Relaxed structures: GaAlAsSb

In GaAlAsSb, one Ga atom in 8 was replaced by Ge, Sn or Pb. All runs used one cell of 32 atoms, in which the atoms and the lattice relaxed.

Ge substituting for Ga in GaAlAsSb (Pmm2), 1 in 8, relaxed in r2SCAN (VASP):
{"group": "Fmm2", "cell": {"a": 16.671, "b": 16.965, "c": 11.824}, "sites": [["Al", "16e", 0.1241, 0.1258, 0.7593], ["Al", "16e", 0.1258, 0.1253, 0.2593], ["As", "8c", 0, 0.1237, 0.8753], ["As", "8c", 0, 0.1294, 0.375], ["As", "16e", 0.2493, 0.1248, 0.8748], ["Ga", "4a", 0, 0, 0.9906], ["Ga", "8b", 0.25, 0.25, 0.4903], ["Ga", "8c", 0, 0.247, 0.9913], ["Ga", "8d", 0.2495, 0, 0.9896], ["Ge", "4a", 0, 0, 0.4876], ["Sb", "8d", 0.125, 0, 0.1262], ["Sb", "8d", 0.1257, 0, 0.626], ["Sb", "16e", 0.1251, 0.2498, 0.1252]]}

Ge substituting for Ga in GaAlAsSb (Pmm2), 1 in 8, relaxed in PBEsol (VASP):
{"group": "Fmm2", "cell": {"a": 16.644, "b": 16.931, "c": 11.806}, "sites": [["Al", "16e", 0.1241, 0.1259, 0.7592], ["Al", "16e", 0.1258, 0.125, 0.2592], ["As", "8c", 0, 0.1239, 0.8759], ["As", "8c", 0, 0.1285, 0.3757], ["As", "16e", 0.2493, 0.1249, 0.8752], ["Ga", "4a", 0, 0, 0.9905], ["Ga", "8b", 0.25, 0.25, 0.4901], ["Ga", "8c", 0, 0.2474, 0.9912], ["Ga", "8d", 0.2494, 0, 0.9887], ["Ge", "4a", 0, 0, 0.4887], ["Sb", "8d", 0.1251, 0, 0.1255], ["Sb", "8d", 0.1262, 0, 0.6259], ["Sb", "16e", 0.1251, 0.2497, 0.125]]}

Sn substituting for Ga in GaAlAsSb (Pmm2), 1 in 8, relaxed in r2SCAN (VASP):
{"group": "Fmm2", "cell": {"a": 16.726, "b": 17.059, "c": 11.87}, "sites": [["Al", "16e", 0.125, 0.1267, 0.761], ["Al", "16e", 0.1268, 0.1262, 0.2574], ["As", "8c", 0, 0.123, 0.8753], ["As", "8c", 0, 0.135, 0.369], ["As", "16e", 0.2498, 0.1254, 0.8758], ["Ga", "4a", 0, 0, 0.9909], ["Ga", "8b", 0.25, 0.25, 0.4903], ["Ga", "8c", 0, 0.2452, 0.9914], ["Ga", "8d", 0.2474, 0, 0.9887], ["Sb", "8d", 0.1241, 0, 0.1267], ["Sb", "8d", 0.1321, 0, 0.6321], ["Sb", "16e", 0.1254, 0.2496, 0.6245], ["Sn", "4a", 0, 0, 0.4872]]}

Sn substituting for Ga in GaAlAsSb (Pmm2), 1 in 8, relaxed in PBEsol (VASP):
{"group": "Fmm2", "cell": {"a": 16.701, "b": 17.022, "c": 11.849}, "sites": [["Al", "16e", 0.1249, 0.1269, 0.761], ["Al", "16e", 0.127, 0.126, 0.2572], ["As", "8c", 0, 0.1232, 0.8759], ["As", "8c", 0, 0.1346, 0.3692], ["As", "16e", 0.2497, 0.1254, 0.8762], ["Ga", "4a", 0, 0, 0.9907], ["Ga", "8b", 0.25, 0.25, 0.4898], ["Ga", "8c", 0, 0.2456, 0.9916], ["Ga", "8d", 0.2473, 0, 0.9884], ["Sb", "8d", 0.1241, 0, 0.1263], ["Sb", "8d", 0.1325, 0, 0.6321], ["Sb", "16e", 0.1255, 0.2497, 0.6242], ["Sn", "4a", 0, 0, 0.4879]]}

Pb substituting for Ga in GaAlAsSb (Pmm2), 1 in 8, relaxed in r2SCAN (VASP):
{"group": "Fmm2", "cell": {"a": 16.773, "b": 17.049, "c": 11.901}, "sites": [["Al", "16e", 0.1255, 0.1265, 0.7619], ["Al", "16e", 0.1269, 0.1276, 0.2569], ["As", "8c", 0, 0.122, 0.8753], ["As", "8c", 0, 0.1418, 0.3638], ["As", "16e", 0.2499, 0.1253, 0.3764], ["Ga", "4a", 0, 0, 0.9914], ["Ga", "8b", 0.25, 0.25, 0.49], ["Ga", "8c", 0, 0.2436, 0.9918], ["Ga", "8d", 0.2474, 0, 0.9917], ["Pb", "4a", 0, 0, 0.483], ["Sb", "8d", 0.1232, 0, 0.1277], ["Sb", "8d", 0.1337, 0, 0.6355], ["Sb", "16e", 0.1259, 0.2488, 0.6234]]}

Pb substituting for Ga in GaAlAsSb (Pmm2), 1 in 8, relaxed in PBEsol (VASP):
{"group": "Fmm2", "cell": {"a": 16.742, "b": 17.019, "c": 11.874}, "sites": [["Al", "16e", 0.1253, 0.1267, 0.7617], ["Al", "16e", 0.1271, 0.1273, 0.2568], ["As", "8c", 0, 0.1222, 0.8757], ["As", "8c", 0, 0.141, 0.3647], ["As", "16e", 0.2499, 0.1252, 0.8767], ["Ga", "4a", 0, 0, 0.9912], ["Ga", "8b", 0.25, 0.25, 0.4896], ["Ga", "8c", 0, 0.2437, 0.9921], ["Ga", "8d", 0.2471, 0, 0.991], ["Pb", "4a", 0, 0, 0.4838], ["Sb", "8d", 0.1232, 0, 0.1272], ["Sb", "8d", 0.1341, 0, 0.6351], ["Sb", "16e", 0.1259, 0.249, 0.6233]]}
